Relaxed structures: Sb2Te3

Sheets with different numbers of (0001) layers were taken from layered Sb2Te3, stacked as in the bulk. Each sheet stands free in vacuum, and its atoms and in-plane lattice relaxed.

Sb2Te3 (R-3m), relaxed in LDA (Quantum ESPRESSO):
{"group": "R-3m", "cell": {"a": 4.254, "c": 29.353}, "sites": [["Sb", "6c", 0, 0, 0.3994], ["Te", "3a", 0, 0, 0], ["Te", "6c", 0, 0, 0.2093]]}

Sb2Te3 (R-3m), relaxed in r2SCAN+D4 (our DFT code):
{"group": "R-3m", "cell": {"a": 4.287, "c": 31.17}, "sites": [["Sb", "6c", 0, 0, 0.3968], ["Te", "3a", 0, 0, 0], ["Te", "6c", 0, 0, 0.2155]]}

A sheet of Sb2Te3 (R-3m), 1 layer, relaxed in LDA (Quantum ESPRESSO):
5
Lattice="4.204 0 0 -2.102 3.6408 0 0 0 20.3486" pbc="T T F"
Te 0 2.427 6.521
Sb 2.102 1.214 8.217
Te 0 0 10.174
Sb 0 2.427 12.132
Te 2.102 1.214 13.827

A sheet of Sb2Te3 (R-3m), 1 layer, relaxed in r2SCAN+D4 (our DFT code):
5
Lattice="4.268 0 0 -2.134 3.6962 0 0 0 20.3486" pbc="T T F"
Te 0 2.464 6.488
Sb 2.134 1.232 8.186
Te 0 0 10.174
Sb 0 2.464 12.163
Te 2.134 1.232 13.861

A sheet of Sb2Te3 (R-3m), 2 layers, relaxed in LDA (Quantum ESPRESSO):
10
Lattice="4.2265 0 0 -2.1133 3.6603 0 0 0 30.2974" pbc="T T F"
Te 0 2.44 6.588
Sb 2.113 1.22 8.266
Te 0 0 10.221
Sb 0 2.44 12.165
Te 2.113 1.22 13.886
Te 0 0 16.411
Sb 0 2.44 18.132
Te 2.113 1.22 20.076
Sb 0 0 22.032
Te 0 2.44 23.709

A sheet of Sb2Te3 (R-3m), 2 layers, relaxed in r2SCAN+D4 (our DFT code):
10
Lattice="4.2773 0 0 -2.1386 3.7042 0 0 0 30.2974" pbc="T T F"
Te 0 2.469 6.262
Sb 2.139 1.235 7.952
Te 0 0 9.94
Sb 0 2.469 11.919
Te 2.139 1.235 13.623
Te 0 0 16.674
Sb 0 2.469 18.378
Te 2.139 1.235 20.357
Sb 0 0 22.345
Te 0 2.469 24.035
